Computed properties of PtPd3Si4 (P4mm)

This crystal was built from PtNi3Si4 (Pmm2; itself made from NiSi by substitution) by replacing Ni by Pd.

Structure relaxed by PBE in the program VASP. Relaxed separately: the machine-learned potential PET-OMat-S.

Computing times, on virtual CPUs of a shared server
Method | k-points | One run
PBE (VASP) | 12×12×4 | 1.8 min on 1 CPU
PET-OMat-S | n/a | under 1 s on 1 CPU
One run is the wall time to compute the 8-atom cell from scratch, at fixed geometry with those k-points, plus any analysis of its bands, orbitals and charges, which differs between methods.

The density of states is a broadened average over interpolated bands, and can be 20% or more from the value at the Fermi level itself.

The crystal is tetragonal (P4mm). Its primitive cell in fractional coordinates:
a, b, c = 3.406, 3.406, 10.047 Å; α, β, γ = 90°, 90°, 90°
Si 0 0 0.0803
Si 0.5 0.5 0.4205
Si 0 0 0.5801
Si 0.5 0.5 0.9189
Pd 0 0 0.3333
Pd 0.5 0.5 0.1647
Pd 0.5 0.5 0.6657
Pt 0 0 0.8366

At 0 K, PET-OMat-S finds no imaginary vibration in a supercell of 32 atoms.

Formation energy (eV/atom): PBE gives −0.520, PET-OMat-S gives −0.513
Volume per atom (Å³): PBE gives 14.57, PET-OMat-S gives 14.58
Bulk modulus (GPa): PET-OMat-S gives 151
Density of states at E_F (states/eV per atom): PBE gives 0.22

It has no band gap in PBE.